Crystal record: GaBPSb (Pmm2)

This crystal was derived from GaAlPSb (Pmm2; itself made from GaSb by substitution) by replacing Al by B.

The geometry is from PBE (VASP, 520 eV cutoff) under symmetry constraints. Values from the machine-learned potential MACE-MPA-0 follow a separate relaxation.

Computing times, on virtual CPUs of a shared server
Method | k-points | One run
PBE (VASP) | 10×10×7 | not given
rSCAN (GPAW) | 10×10×7 | 2.5 min on 4 CPUs
HSE06 (VASP) | 5×5×4 | not given
MACE-MPA-0 | n/a | under 1 s on 1 CPU
One run is the wall time to compute the 4-atom cell from scratch, at fixed geometry with those k-points, plus any analysis of its bands, orbitals and charges, which differs between methods.

The cell's proportions changed by 27% as it relaxed. A machine-learned potential finds that this structure, once disturbed, distorts and gains at least 6 meV per atom. The density of states is a broadened average over interpolated bands, and can be 20% or more from the value at the Fermi level itself. The formation energy's elemental references include orthorhombic P. The Fermi velocity is from interpolated bands, which at times puts it 10 to 20% too low.

The crystal is orthorhombic (Pmm2). Its primitive cell in JSON:
{"lattice_angstrom": [[3.3078, 0.0, 0.0], [0.0, 3.9292, 0.0], [0.0, 0.0, 5.9809]], "species": ["B", "P", "Ga", "Sb"], "fractional": [[0.5, 0.5, 0.5333], [0.0, 0.5, 0.7105], [0.0, 0.0, 0.9393], [0.5, 0.0, 0.3169]]}

At 0 K, PBE finds it unstable against strain. In PBE it is unstable against its elements.

Property | Method and value
Formation energy (eV/atom) | PBE gives 0.116, MACE-MPA-0 gives 0.009
Volume per atom (Å³) | PBE gives 19.43, MACE-MPA-0 gives 18.85
Density of states at E_F (states/eV per atom) | PBE gives 0.38
Highest phonon at Γ (cm⁻¹) | PBE gives 687, MACE-MPA-0 gives 486
Mean Fermi velocity (10⁵ m/s) | PBE gives 7.0

It has no band gap in PBE.